Relaxed structures: Zr2Nb2C3

Films of Zr2Nb2C3 with (11-20) faces were cut to different thicknesses. Each has the bulk's composition, and bare surfaces. Indices refer to the conventional cell of the ordered crystal (R-3m). The in-plane lattice was held at the bulk's, and all atoms relaxed.

Zr2Nb2C3 (R-3m), relaxed in PBEsol:
{"group": "R-3m", "cell": {"a": 3.2, "c": 31.377}, "sites": [["C", "3a", 0, 0, 0], ["C", "6c", 0, 0, 0.2522], ["Nb", "6c", 0, 0, 0.3742], ["Zr", "6c", 0, 0, 0.1221]]}

The (11-20) surface of Zr2Nb2C3 (R-3m), 4.8 Å film, relaxed in r2SCAN:
21
Lattice="10.7177 0.0035 0 -0.9719 5.4998 0 0 0 16.2004" pbc="T T F"
Zr 6.599 2.344 6.432
Zr 3.147 3.16 6.432
C 2.421 1.211 6.534
C -0.486 2.75 6.51
C 7.325 4.292 6.534
Nb 9.279 0.821 6.696
Nb 0.467 4.682 6.696
C 0 0 8.1
Zr 3.837 0.6 8.1
C 7.841 1.493 8.1
Nb 0.934 1.97 8.1
Nb 8.812 3.533 8.1
C 1.905 4.01 8.1
Zr 5.909 4.903 8.1
Nb 9.279 0.821 9.504
Nb 0.467 4.682 9.504
C 2.421 1.211 9.666
C -0.486 2.75 9.69
C 7.325 4.292 9.666
Zr 6.599 2.344 9.768
Zr 3.147 3.16 9.768

The (11-20) surface of Zr2Nb2C3 (R-3m), 4.8 Å film, relaxed in PBEsol:
21
Lattice="10.6211 0.001 0 -0.9645 5.4577 0 0 0 16.2004" pbc="T T F"
C 2.401 1.22 6.542
Zr 6.515 2.291 6.466
C -0.482 2.729 6.518
Zr 3.141 3.168 6.466
C 7.256 4.238 6.542
Nb 9.201 0.795 6.7
Nb 0.456 4.664 6.7
C 0 0 8.1
Zr 3.814 0.608 8.1
C 7.779 1.464 8.1
Nb 0.931 1.967 8.1
Nb 8.725 3.491 8.1
C 1.878 3.994 8.1
Zr 5.843 4.85 8.1
Nb 9.201 0.795 9.5
Nb 0.456 4.664 9.5
C 2.401 1.22 9.659
Zr 6.515 2.291 9.734
C -0.482 2.729 9.682
Zr 3.141 3.168 9.734
C 7.256 4.238 9.659

The (11-20) surface of Zr2Nb2C3 (R-3m), 6.4 Å film, relaxed in r2SCAN:
28
Lattice="10.7177 0.0035 0 -0.9719 5.4998 0 0 0 17.8006" pbc="T T F"
Zr 6.539 2.347 6.359
Zr 3.207 3.156 6.359
C 2.408 1.228 6.531
C 7.338 4.275 6.531
C -0.486 2.75 6.57
Nb 9.266 0.814 6.742
Nb 0.479 4.69 6.742
C 0 0 8.039
C 7.805 1.472 8.044
C 1.94 4.031 8.044
Zr 3.824 0.61 8.089
Nb 0.97 1.993 8.064
Nb 8.776 3.51 8.064
Zr 5.921 4.894 8.089
Nb 9.262 0.76 9.736
Zr 6.407 2.144 9.712
Zr 3.338 3.36 9.712
Nb 0.484 4.743 9.736
C 2.426 1.282 9.756
C -0.486 2.75 9.761
C 7.319 4.222 9.756
Nb 0.965 1.94 11.059
Nb 8.78 3.564 11.059
C 0 0 11.23
C 7.824 1.526 11.27
C 1.922 3.978 11.27
Zr 3.693 0.406 11.442
Zr 6.053 5.097 11.442

The (11-20) surface of Zr2Nb2C3 (R-3m), 6.4 Å film, relaxed in PBEsol:
28
Lattice="10.6211 0.001 0 -0.9645 5.4577 0 0 0 17.8006" pbc="T T F"
Zr 6.474 2.301 6.399
Zr 3.182 3.158 6.399
C 2.388 1.227 6.539
C 7.269 4.232 6.539
C -0.482 2.729 6.567
Nb 9.191 0.793 6.748
Nb 0.466 4.666 6.748
C 0 0 8.065
Zr 3.794 0.612 8.093
C 7.736 1.454 8.06
Nb 0.959 1.985 8.085
Nb 8.697 3.474 8.085
C 1.921 4.005 8.06
Zr 5.863 4.847 8.093
Nb 9.18 0.745 9.716
C 2.403 1.276 9.741
Zr 6.345 2.118 9.708
C -0.482 2.729 9.736
Zr 3.311 3.341 9.708
C 7.254 4.182 9.741
Nb 0.477 4.714 9.716
Nb 0.948 1.937 11.052
Nb 8.709 3.522 11.052
C 0 0 11.234
C 7.751 1.503 11.261
C 1.905 3.956 11.261
Zr 3.665 0.429 11.402
Zr 5.992 5.029 11.402

The (11-20) surface of Zr2Nb2C3 (R-3m), 8.0 Å film, relaxed in r2SCAN:
35
Lattice="10.7177 0.0035 0 -0.9719 5.4998 0 0 0 19.4008" pbc="T T F"
Zr 6.574 2.307 6.353
Zr 3.171 3.196 6.353
C 2.39 1.255 6.541
C 7.356 4.248 6.541
C -0.486 2.75 6.556
Nb 9.272 0.802 6.734
Nb 0.474 4.702 6.734
Zr 3.863 0.629 8.021
Zr 5.882 4.874 8.021
C 0 0 8.058
C 7.84 1.449 8.06
Nb 0.963 1.996 8.073
Nb 8.783 3.507 8.073
C 1.905 4.054 8.06
Nb 9.26 0.747 9.7
C 2.454 1.328 9.7
Zr 6.459 2.127 9.7
C -0.486 2.75 9.7
Zr 3.287 3.377 9.7
C 7.292 4.175 9.7
Nb 0.486 4.757 9.7
C 0 0 11.343
C 7.84 1.449 11.341
Nb 0.963 1.996 11.327
Nb 8.783 3.507 11.327
C 1.905 4.054 11.341
Zr 3.863 0.629 11.38
Zr 5.882 4.874 11.38
Nb 9.272 0.802 12.667
Nb 0.474 4.702 12.667
C -0.486 2.75 12.845
C 2.39 1.255 12.859
C 7.356 4.248 12.859
Zr 6.574 2.307 13.048
Zr 3.171 3.196 13.048

The (11-20) surface of Zr2Nb2C3 (R-3m), 8.0 Å film, relaxed in PBEsol:
35
Lattice="10.6211 0.001 0 -0.9645 5.4577 0 0 0 19.4008" pbc="T T F"
Zr 6.504 2.272 6.4
Zr 3.153 3.186 6.4
C 2.364 1.249 6.555
C -0.482 2.729 6.566
C 7.293 4.21 6.555
Nb 9.198 0.781 6.756
Nb 0.459 4.678 6.756
Zr 3.828 0.633 8.036
Zr 5.829 4.826 8.036
C 0 0 8.09
C 7.764 1.43 8.075
Nb 0.956 1.993 8.101
Nb 8.701 3.466 8.101
C 1.893 4.029 8.075
Nb 9.17 0.729 9.7
C 2.43 1.322 9.7
Zr 6.385 2.096 9.7
C -0.482 2.729 9.7
Zr 3.272 3.363 9.7
C 7.227 4.136 9.7
Nb 0.487 4.73 9.7
C 0 0 11.311
C 7.764 1.43 11.326
Nb 0.956 1.993 11.299
Nb 8.701 3.466 11.299
C 1.893 4.029 11.326
Zr 3.828 0.633 11.364
Zr 5.829 4.826 11.364
Nb 9.198 0.781 12.645
Nb 0.459 4.678 12.645
C 2.364 1.249 12.846
C -0.482 2.729 12.834
C 7.293 4.21 12.846
Zr 6.504 2.272 13
Zr 3.153 3.186 13
